Relaxed structures from a DFT study of N on Si's site in Si (Fd-3m)

They can include metastable forms, forms that only their symmetry keeps from distorting, and reference structures, such as a clean host or a free molecule. Many lattices were held, and may come from another functional.

A supercell with the defect (1 N and 63 Si atoms, charge +1), relaxed in r2SCAN:
64
Lattice="0 0 10.8796 0 -10.8796 0 10.8796 0 0" pbc="T T T"
N 0.681 -10.201 0.679
Si 6.121 -10.2 0.679
Si 3.339 -7.543 0.704
Si 8.903 -7.543 0.655
Si 0.681 -4.761 0.679
Si 6.121 -4.761 0.679
Si 3.339 -1.979 0.655
Si 8.902 -1.979 0.704
Si 10.38 -9.019 1.86
Si 1.859 -0.499 1.86
Si 4.765 -8.836 2.044
Si 7.511 -6.151 2.042
Si 2.042 -6.113 2.044
Si 4.727 -3.367 2.042
Si 10.196 -3.405 2.044
Si 7.473 -0.682 2.044
Si 3.339 -10.176 3.337
Si 8.903 -10.225 3.337
Si 0.705 -7.543 3.337
Si 0.656 -1.979 3.337
Si 6.126 -7.48 3.4
Si 3.402 -4.755 3.4
Si 8.84 -4.766 3.4
Si 6.115 -2.042 3.4
Si 7.511 -8.837 4.728
Si 10.197 -6.151 4.728
Si 2.041 -3.367 4.728
Si 4.727 -0.681 4.728
Si 2.042 -8.836 4.766
Si 4.762 -6.116 4.764
Si 7.476 -3.402 4.763
Si 10.196 -0.682 4.766
Si 0.681 -10.2 6.119
Si 6.121 -10.2 6.119
Si 3.402 -7.48 6.125
Si 8.84 -7.48 6.113
Si 0.681 -4.761 6.119
Si 6.121 -4.761 6.119
Si 3.402 -2.042 6.113
Si 8.84 -2.042 6.124
Si 4.727 -8.837 7.513
Si 10.196 -8.836 7.475
Si 2.041 -6.151 7.513
Si 7.476 -6.116 7.478
Si 4.762 -3.402 7.478
Si 10.197 -3.367 7.513
Si 2.042 -0.682 7.475
Si 7.511 -0.681 7.513
Si 6.115 -7.48 8.838
Si 3.401 -4.766 8.838
Si 8.84 -4.755 8.838
Si 6.126 -2.042 8.838
Si 3.339 -10.225 8.901
Si 8.902 -10.176 8.901
Si 0.656 -7.543 8.901
Si 0.705 -1.979 8.901
Si 7.473 -8.836 10.198
Si 4.727 -6.151 10.199
Si 10.196 -6.113 10.198
Si 2.042 -3.405 10.198
Si 7.511 -3.367 10.199
Si 4.765 -0.682 10.198
Si 1.859 -9.019 10.381
Si 10.379 -0.499 10.381

A supercell with the defect (1 N and 215 Si atoms, charge +1), relaxed in r2SCAN:
216
Lattice="0 0 16.3194 0 -16.3194 0 16.3194 0 0" pbc="T T T"
N 0.681 -15.64 0.679
Si 6.117 -15.64 0.679
Si 11.562 -15.639 0.68
Si 3.327 -12.993 0.706
Si 14.352 -12.992 0.655
Si 8.839 -12.921 0.68
Si 0.68 -10.202 0.68
Si 6.089 -10.23 0.681
Si 11.59 -10.23 0.678
Si 3.398 -7.48 0.679
Si 8.84 -7.48 0.679
Si 14.281 -7.48 0.68
Si 0.681 -4.757 0.679
Si 6.09 -4.73 0.678
Si 11.59 -4.729 0.681
Si 3.329 -1.969 0.654
Si 8.84 -2.038 0.679
Si 14.353 -1.967 0.706
Si 1.851 -0.492 1.85
Si 15.827 -14.467 1.853
Si 4.763 -14.276 2.043
Si 10.2 -14.281 2.039
Si 2.042 -11.556 2.043
Si 7.477 -11.562 2.039
Si 12.969 -11.609 2.04
Si 10.213 -8.853 2.037
Si 4.757 -8.841 2.039
Si 15.641 -8.84 2.039
Si 2.038 -6.118 2.038
Si 7.465 -6.105 2.037
Si 12.922 -6.117 2.039
Si 10.201 -3.397 2.039
Si 15.636 -3.403 2.043
Si 4.709 -3.349 2.04
Si 7.478 -0.678 2.038
Si 12.916 -0.682 2.043
Si 14.352 -15.665 3.327
Si 3.327 -15.614 3.327
Si 0.705 -12.992 3.327
Si 0.654 -1.967 3.327
Si 8.839 -15.64 3.398
Si 6.121 -12.916 3.403
Si 11.57 -12.926 3.393
Si 3.403 -10.198 3.403
Si 8.841 -10.202 3.396
Si 14.286 -10.21 3.393
Si 0.68 -7.48 3.398
Si 6.118 -7.478 3.396
Si 11.562 -7.482 3.396
Si 8.838 -4.758 3.396
Si 14.276 -4.762 3.403
Si 3.393 -4.75 3.392
Si 6.11 -2.033 3.392
Si 11.558 -2.043 3.403
Si 12.969 -14.279 4.71
Si 15.639 -11.609 4.71
Si 2.039 -3.348 4.708
Si 4.708 -0.679 4.708
Si 2.042 -14.276 4.764
Si 7.477 -14.281 4.758
Si 4.762 -11.557 4.762
Si 10.204 -11.563 4.757
Si 2.038 -8.841 4.757
Si 7.48 -8.838 4.758
Si 12.923 -8.844 4.757
Si 4.755 -6.114 4.756
Si 10.198 -6.12 4.758
Si 15.641 -6.117 4.758
Si 7.474 -3.395 4.756
Si 12.917 -3.402 4.762
Si 10.201 -0.678 4.758
Si 15.636 -0.682 4.764
Si 0.68 -15.639 6.117
Si 6.089 -15.639 6.089
Si 11.59 -15.641 6.09
Si 3.403 -12.916 6.121
Si 8.841 -12.923 6.118
Si 14.286 -12.926 6.11
Si 0.682 -10.23 6.09
Si 6.122 -10.198 6.121
Si 11.561 -10.201 6.118
Si 3.397 -7.478 6.117
Si 8.84 -7.48 6.119
Si 14.283 -7.482 6.118
Si 6.118 -4.759 6.117
Si 11.558 -4.762 6.121
Si 0.679 -4.729 6.089
Si 3.393 -2.033 6.108
Si 8.838 -2.037 6.117
Si 14.276 -2.043 6.121
Si 4.757 -14.281 7.478
Si 10.213 -14.282 7.467
Si 15.641 -14.281 7.479
Si 2.038 -11.562 7.478
Si 7.48 -11.561 7.482
Si 12.923 -11.563 7.475
Si 15.642 -8.853 7.467
Si 4.757 -8.838 7.481
Si 10.2 -8.84 7.48
Si 2.036 -6.105 7.465
Si 7.479 -6.119 7.479
Si 12.921 -6.12 7.482
Si 4.755 -3.395 7.473
Si 10.198 -3.397 7.481
Si 15.641 -3.397 7.478
Si 2.038 -0.678 7.478
Si 7.465 -0.676 7.465
Si 12.922 -0.678 7.479
Si 3.398 -15.64 8.839
Si 8.84 -15.64 8.84
Si 14.281 -15.64 8.84
Si 0.68 -12.921 8.84
Si 6.118 -12.923 8.842
Si 11.562 -12.923 8.838
Si 3.397 -10.202 8.842
Si 8.84 -10.2 8.84
Si 14.283 -10.202 8.838
Si 0.681 -7.48 8.84
Si 6.12 -7.48 8.839
Si 11.56 -7.48 8.84
Si 3.397 -4.758 8.836
Si 8.84 -4.76 8.839
Si 14.283 -4.758 8.842
Si 0.68 -2.038 8.839
Si 6.118 -2.038 8.836
Si 11.562 -2.037 8.842
Si 2.038 -14.281 10.201
Si 7.465 -14.282 10.214
Si 12.922 -14.281 10.202
Si 4.755 -11.564 10.206
Si 10.198 -11.561 10.199
Si 15.641 -11.562 10.202
Si 2.036 -8.854 10.214
Si 7.479 -8.84 10.201
Si 12.921 -8.838 10.199
Si 4.758 -6.121 10.198
Si 10.2 -6.119 10.201
Si 15.642 -6.105 10.214
Si 2.039 -3.397 10.201
Si 7.481 -3.398 10.198
Si 12.924 -3.395 10.206
Si 4.757 -0.679 10.201
Si 10.214 -0.676 10.214
Si 15.641 -0.678 10.201
Si 0.681 -15.64 11.563
Si 6.09 -15.642 11.589
Si 11.59 -15.638 11.59
Si 3.393 -12.927 11.57
Si 8.838 -12.923 11.562
Si 14.276 -12.916 11.558
Si 0.679 -10.23 11.59
Si 6.118 -10.202 11.561
Si 11.558 -10.198 11.558
Si 3.397 -7.483 11.561
Si 8.84 -7.48 11.56
Si 14.283 -7.478 11.562
Si 6.123 -4.763 11.557
Si 11.562 -4.758 11.561
Si 0.682 -4.73 11.589
Si 3.405 -2.045 11.556
Si 8.843 -2.038 11.561
Si 14.287 -2.033 11.57
Si 10.201 -14.281 12.923
Si 15.636 -14.276 12.916
Si 7.474 -11.564 12.924
Si 12.917 -11.557 12.918
Si 4.755 -8.846 12.924
Si 10.198 -8.838 12.922
Si 15.641 -8.841 12.923
Si 2.039 -6.118 12.922
Si 7.481 -6.121 12.922
Si 12.924 -6.113 12.924
Si 4.763 -3.403 12.917
Si 10.206 -3.395 12.924
Si 2.044 -0.684 12.915
Si 7.478 -0.679 12.922
Si 4.709 -14.28 12.971
Si 2.039 -11.611 12.971
Si 15.64 -3.348 12.971
Si 12.971 -0.679 12.971
Si 8.84 -15.64 14.281
Si 6.11 -12.927 14.287
Si 11.558 -12.916 14.276
Si 3.393 -10.211 14.286
Si 8.838 -10.202 14.282
Si 14.276 -10.198 14.276
Si 0.68 -7.48 14.281
Si 6.118 -7.483 14.282
Si 11.562 -7.478 14.282
Si 3.405 -4.763 14.275
Si 8.843 -4.758 14.282
Si 14.287 -4.749 14.287
Si 6.123 -2.045 14.275
Si 11.572 -2.033 14.287
Si 3.329 -15.666 14.351
Si 14.353 -15.614 14.353
Si 0.654 -12.993 14.353
Si 0.707 -1.969 14.351
Si 7.478 -14.281 15.642
Si 12.916 -14.276 15.637
Si 4.708 -11.611 15.64
Si 10.201 -11.562 15.641
Si 15.636 -11.556 15.637
Si 7.465 -8.854 15.643
Si 2.038 -8.841 15.641
Si 12.922 -8.841 15.641
Si 4.757 -6.118 15.641
Si 10.214 -6.105 15.643
Si 15.641 -6.118 15.642
Si 2.044 -3.404 15.636
Si 7.478 -3.397 15.641
Si 12.971 -3.348 15.641
Si 4.764 -0.684 15.636
Si 10.201 -0.678 15.642
Si 1.851 -14.47 15.828
Si 15.83 -0.491 15.828

A supercell with the defect (1 N and 63 Si atoms, charge +1), relaxed in HSE06 with r2SCAN's correction to the forces for the k-mesh:
64
Lattice="0 0 10.8634 0 -10.8634 0 10.8634 0 0" pbc="T T T"
N 0.68 -10.186 0.677
Si 6.112 -10.185 0.678
Si 3.332 -7.534 0.703
Si 8.892 -7.534 0.653
Si 0.68 -4.754 0.678
Si 6.112 -4.754 0.679
Si 3.332 -1.974 0.653
Si 8.892 -1.974 0.703
Si 10.371 -9.013 1.85
Si 1.849 -0.491 1.851
Si 4.758 -8.823 2.041
Si 2.039 -6.104 2.041
Si 7.502 -6.144 2.038
Si 4.718 -3.36 2.038
Si 10.181 -3.4 2.041
Si 7.462 -0.681 2.041
Si 3.332 -10.16 3.33
Si 8.892 -10.21 3.329
Si 0.705 -7.534 3.329
Si 0.655 -1.974 3.33
Si 6.118 -7.469 3.395
Si 8.827 -4.76 3.395
Si 3.397 -4.748 3.395
Si 6.106 -2.039 3.395
Si 7.502 -8.825 4.72
Si 10.183 -6.144 4.72
Si 2.036 -3.36 4.72
Si 4.718 -0.678 4.72
Si 2.039 -8.822 4.759
Si 4.755 -6.107 4.757
Si 7.465 -3.397 4.757
Si 10.18 -0.681 4.759
Si 0.68 -10.186 6.109
Si 6.112 -10.185 6.109
Si 3.397 -7.469 6.116
Si 8.827 -7.469 6.104
Si 0.679 -4.754 6.109
Si 6.112 -4.754 6.11
Si 3.397 -2.039 6.104
Si 8.827 -2.039 6.116
Si 4.718 -8.825 7.503
Si 10.181 -8.823 7.464
Si 2.036 -6.143 7.503
Si 7.465 -6.107 7.467
Si 4.754 -3.397 7.467
Si 10.183 -3.36 7.503
Si 2.039 -0.681 7.464
Si 7.501 -0.678 7.503
Si 6.106 -7.469 8.825
Si 3.397 -4.76 8.825
Si 8.827 -4.748 8.825
Si 6.118 -2.039 8.825
Si 3.332 -10.21 8.89
Si 8.892 -10.16 8.889
Si 0.655 -7.534 8.89
Si 0.705 -1.974 8.89
Si 7.462 -8.822 10.183
Si 4.718 -6.143 10.185
Si 10.18 -6.104 10.183
Si 2.039 -3.399 10.183
Si 7.501 -3.36 10.185
Si 4.757 -0.681 10.183
Si 1.849 -9.012 10.373
Si 10.37 -0.491 10.372

A supercell with the defect (1 N and 63 Si atoms, charge +1), relaxed in PBEsol with r2SCAN's correction to the forces for the k-mesh:
64
Lattice="0 0 10.8716 0 -10.8716 0 10.8716 0 0" pbc="T T T"
N 0.681 -10.194 0.678
Si 6.116 -10.193 0.678
Si 3.332 -7.542 0.702
Si 8.901 -7.543 0.655
Si 0.68 -4.757 0.678
Si 6.116 -4.757 0.678
Si 3.331 -1.972 0.657
Si 8.9 -1.973 0.701
Si 10.382 -9.023 1.849
Si 1.847 -0.488 1.85
Si 4.761 -8.829 2.042
Si 2.041 -6.108 2.042
Si 7.508 -6.149 2.039
Si 4.721 -3.362 2.04
Si 10.188 -3.402 2.042
Si 7.467 -0.682 2.042
Si 3.332 -10.17 3.33
Si 8.901 -10.216 3.329
Si 0.704 -7.542 3.329
Si 0.657 -1.973 3.33
Si 6.122 -7.474 3.398
Si 3.399 -4.751 3.398
Si 8.833 -4.763 3.397
Si 6.11 -2.04 3.398
Si 7.508 -8.833 4.723
Si 10.192 -6.149 4.723
Si 2.038 -3.362 4.723
Si 4.721 -0.679 4.723
Si 2.041 -8.83 4.763
Si 4.758 -6.112 4.76
Si 7.471 -3.399 4.76
Si 10.189 -0.681 4.763
Si 0.68 -10.193 6.115
Si 6.116 -10.193 6.114
Si 3.399 -7.474 6.12
Si 8.833 -7.474 6.108
Si 0.681 -4.757 6.115
Si 6.116 -4.757 6.114
Si 3.4 -2.04 6.108
Si 8.833 -2.04 6.12
Si 4.721 -8.832 7.51
Si 10.188 -8.829 7.469
Si 2.038 -6.149 7.51
Si 7.471 -6.112 7.472
Si 4.759 -3.4 7.472
Si 10.191 -3.362 7.51
Si 2.041 -0.682 7.47
Si 7.508 -0.679 7.509
Si 6.11 -7.474 8.831
Si 3.399 -4.763 8.831
Si 8.833 -4.751 8.831
Si 6.122 -2.04 8.831
Si 3.331 -10.215 8.899
Si 8.9 -10.17 8.899
Si 0.657 -7.542 8.899
Si 0.702 -1.973 8.899
Si 7.467 -8.83 10.19
Si 4.721 -6.149 10.192
Si 10.189 -6.108 10.19
Si 2.041 -3.402 10.19
Si 7.508 -3.362 10.192
Si 4.761 -0.682 10.19
Si 1.847 -9.021 10.383
Si 10.38 -0.488 10.383
